Eu2Pt2In (C2/c)

The starting structure is Materials Project mp-1095035.

Method
VASP relaxed the atoms and the lattice in PBE+U, with PBE PAW potentials (In_d, Eu, Pt), a 520 eV cutoff, Gaussian smearing of 0.1 eV, U = 6 eV on Eu f and 5×5×3 k-points along the computed cell's own vectors. The spins are collinear and spin–orbit coupling is left out, so no moment has an orbital part. An atom's moment is the part within a sphere round it, so the atoms' moments needn't add up to the cell's. In a test, a search of spin orders like the one below ended with antiparallel spins for three in four known antiferromagnets, and with parallel ones for seven in eight ferromagnets.

Computing times, on virtual CPUs of a shared Intel Xeon server
Method | k-points | Work | Runs | Total CPU time
PBE+U (VASP) | 5×5×3 | 1 cell of 10 atoms, relaxed | 8 | 150 h
A total includes any relaxation, mostly from another method's geometry, and further runs for band edges, spin states, other properties or references, whose cells and meshes can differ.

The PBE+U formation energy is against the pure elements, each relaxed by the same method, and has no fitted corrections. In a test on known compounds, such values lay typically 0.05 eV per atom from measured enthalpies, and over 0.18 in one case of ten. It doesn't show whether the crystal is stable against other compounds.

Structure
The crystal is monoclinic (C2/c). Its 10-atom cell in fractional coordinates:
a, b, c = 5.956, 5.956, 8.391 Å; α, β, γ = 101.99°, 101.99°, 60.04°
In 0.8593 0.1407 0.25
In 0.1407 0.8593 0.75
Eu 0.2089 0.496 0.3526
Eu 0.504 0.7911 0.1474
Eu 0.7911 0.504 0.6474
Eu 0.496 0.2089 0.8526
Pt 0.9999 0.2754 0.0028
Pt 0.7246 0.0001 0.4972
Pt 0.0001 0.7246 0.9972
Pt 0.2754 0.9999 0.5028

Spin moments in μB, in the same order of atoms:
PBE+U: 0.01 0.01 6.74 6.74 6.74 6.74 −0.04 −0.04 −0.04 −0.04

Results
Property | Method and value
Net spin moment of the 10-atom cell | PBE+U gives 28.56 μB
Formation energy | PBE+U gives −0.840 eV/atom
Volume | PBE+U gives 25.04 Å³ per atom

In PBE+U the state given has parallel spins, and no gap or one of under 0.1 eV. Its spins started with sizes of 7 μB on Eu. The crystal was first relaxed from a start with parallel spins, and two other patterns of signs were then tried at that geometry. The first state is the one given. The nearest other had antiparallel spins that cancel, and lay 4 meV per atom of Eu above it. So small a difference leaves the true order open. The relaxation kept the symmetry of the atoms and their starting spins. Any distortions of under 0.02 Å were then averaged out.